Relaxed structures: In3AlSb3As

A uniaxial stress strained In3AlSb3As along [100]. Positive strain is tensile. Indices refer to the conventional cell of the ordered crystal (Pmmm). The atoms and the rest of the lattice relaxed, so that the only stress is the imposed one.

In3AlSb3As (Pmmm), -0.8% uniaxial strain along [100], relaxed in PBE (Quantum ESPRESSO):
{"group": "Pmmm", "cell": {"a": 4.017, "b": 5.878, "c": 8.932}, "sites": [["Al", "1f", 0.5, 0.5, 0], ["As", "1d", 0.5, 0, 0.5], ["In", "1h", 0.5, 0.5, 0.5], ["In", "2q", 0, 0, 0.2746], ["Sb", "1b", 0.5, 0, 0], ["Sb", "2r", 0, 0.5, 0.2248]]}

In3AlSb3As (Pmmm), +0.8% uniaxial strain along [100], relaxed in PBE (Quantum ESPRESSO):
{"group": "Pmmm", "cell": {"a": 4.081, "b": 5.887, "c": 8.824}, "sites": [["Al", "1f", 0.5, 0.5, 0], ["As", "1d", 0.5, 0, 0.5], ["In", "1h", 0.5, 0.5, 0.5], ["In", "2q", 0, 0, 0.2738], ["Sb", "1b", 0.5, 0, 0], ["Sb", "2r", 0, 0.5, 0.2252]]}

In3AlSb3As (Pmmm), +1.6% uniaxial strain along [100], relaxed in PBE (Quantum ESPRESSO):
{"group": "Pmmm", "cell": {"a": 4.114, "b": 5.894, "c": 8.755}, "sites": [["Al", "1f", 0.5, 0.5, 0], ["As", "1d", 0.5, 0, 0.5], ["In", "1h", 0.5, 0.5, 0.5], ["In", "2q", 0, 0, 0.273], ["Sb", "1b", 0.5, 0, 0], ["Sb", "2r", 0, 0.5, 0.2255]]}

In3AlSb3As (Pmmm), +1.6% uniaxial strain along [100], other dimensions held, relaxed in PBE (Quantum ESPRESSO):
{"group": "Pmmm", "cell": {"a": 4.114, "b": 5.882, "c": 8.882}, "sites": [["Al", "1f", 0.5, 0.5, 0], ["As", "1d", 0.5, 0, 0.5], ["In", "1h", 0.5, 0.5, 0.5], ["In", "2q", 0, 0, 0.2747], ["Sb", "1b", 0.5, 0, 0], ["Sb", "2r", 0, 0.5, 0.224]]}
